Ni5AlP (P4/mmm)

This crystal was derived from Pd5GaP (P4/mmm) by replacing Pd by Ni, then replacing Ga by Al.

Our DFT code relaxed the cell in r2SCAN, with our DFT code's soft PAW datasets, plane waves to 500 eV, Gaussian smearing of 0.1 eV. A copy was also relaxed with the hybrid HSE06 (our DFT code), PBEsol (our DFT code) and the machine-learned potential PET-OMat-S.

Computing times, on virtual CPUs of a shared AMD EPYC server
Method | k-points | One run
r2SCAN (our DFT code) | 11×11×6 | 44 s on 1 CPU
r2SCAN (VASP) | 11×11×6 | not given
PBEsol (our DFT code) | 11×11×6 | 30 s on 1 CPU
TM (VASP) | 11×11×6 | not given
r2SCAN+rVV10 (our DFT code) | 11×11×6 | 24 s on 1 CPU
HSE06 (our DFT code) | 9×9×5 | 41 s on 4 CPUs
HSE12s (our DFT code) | 9×9×5 | 43 s on 4 CPUs
PET-OMat-S | n/a | under 1 s on 1 CPU
PBEsol+DMFT (w2dynamics) | 16×16×8 | not given
One run is the wall time to compute the 7-atom cell from scratch, at fixed geometry with those k-points, plus any analysis of its bands, orbitals and charges, which differs between methods. DMFT's k-points and times are for primitive cells, which can have fewer atoms, and one run covers its bands and all the iterations of its loop.

The properties listed below are for a state with no moment on Ni. The formation energy's elemental references include orthorhombic P. HSE06 tends to make a metal's bands too wide and its moments too large, so a GGA is often nearer to measurement. The density of states is a broadened average over interpolated bands, and can be 20% or more from the value at the Fermi level itself.

The crystal is tetragonal (P4/mmm). Its primitive cell in POSCAR format:
Ni5AlP
1.0
0 0 3.5681
-3.5681 0 0
0 -6.1547 0
P Al Ni
1 1 5
Direct
0 0 0.5
0.5 0.5 0
0 0 0
0 0.5 0.2873
0 0.5 0.7127
0.5 0 0.2873
0.5 0 0.7127

Formation energy (eV/atom): r2SCAN gives −0.536, HSE06 gives −0.566, PBEsol gives −0.570, PET-OMat-S gives −0.512
Volume per atom (Å³): r2SCAN gives 11.19, HSE06 gives 11.14, PBEsol gives 11.12, PET-OMat-S gives 11.47
Bulk modulus (GPa): HSE06 gives 204, PBEsol gives 209, PET-OMat-S gives 190
Density of states at E_F (states/eV per atom): r2SCAN gives 0.17, HSE06 gives 0.10, PBEsol gives 0.18
Shear modulus (GPa): HSE06 gives 103, PBEsol gives 103, PET-OMat-S gives 87
Debye temperature from elasticity (K): HSE06 gives 551, PBEsol gives 553, PET-OMat-S gives 510

It has no band gap in r2SCAN, and the states at the Fermi level are mainly Ni d. It has none in HSE06 or HSE12s either. Dynamical mean-field theory (PBEsol+DMFT in w2dynamics; U = 8.5 eV and J = 0.93 eV on Ni d; a static U of 2 eV on P p) describes the paramagnet at 600 K. Such results depend on U and J, and some true Mott insulators stay metals. The paramagnet is a Fermi liquid. It has a mass enhancement of 1.3 and no large unscreened d moment.

At 0 K, PBEsol finds no imaginary vibration at the zone centre.